LaTaCoAu (Amm2)

This crystal was modelled from LaZrCoAu (Amm2; itself made from ZrNi by substitution) by replacing Zr by Hf, then replacing Hf by Ta.

How was it computed?
PBEsol: plane-wave DFT (VASP), gave the structure
MACE-MPA-0: machine-learned potential, relaxed for itself
LAK: meta-GGA DFT (VASP), at the PBEsol geometry

Computing times, on virtual CPUs of a shared server
Method | k-points | One run
PBEsol (VASP) | 9×11×11 | 5 min on 2 CPUs
LAK (VASP) | 9×11×11 | 20 min on 4 CPUs
MACE-MPA-0 | n/a | under 1 s on 1 CPU
One run is the wall time to compute the 4-atom cell from scratch, at fixed geometry with those k-points, plus any analysis of its bands, orbitals and charges, which differs between methods.

The cell's proportions changed by 74% as it relaxed. A machine-learned potential finds that this structure, once disturbed, distorts and gains at least 49 meV per atom. The density of states is a broadened average over interpolated bands, and can be 20% or more from the value at the Fermi level itself. The properties listed below are for a state with no moment on Co. The Fermi velocity is from interpolated bands, which at times puts it 10 to 20% too low.

Where are the atoms?
Orthorhombic, Amm2 (No. 38), with a = 3.551 Å, b = 3.298 Å, c = 13.786 Å
Co 2a (0, 0, 0.9017)
Ta 2b (1/2, 0, 0.3728)
La 2a (0, 0, 0.6833)
Au 2b (1/2, 0, 0.0422)

What does the calculation predict?
Formation energy (eV/atom): PBEsol gives 0.000, MACE-MPA-0 gives −0.045
Volume per atom (Å³): PBEsol gives 20.18, MACE-MPA-0 gives 20.89
Bulk modulus (GPa): MACE-MPA-0 gives 86
Density of states at E_F (states/eV per atom): PBEsol gives 0.87, LAK gives 0.76
Mean Fermi velocity (10⁵ m/s): PBEsol gives 3.0, LAK gives 3.3

It has no band gap in PBEsol.

What is known of its stability?
At 0 K, MACE-MPA-0 finds it unstable, with imaginary vibration in a supercell of 64 atoms (down to 89i cm⁻¹).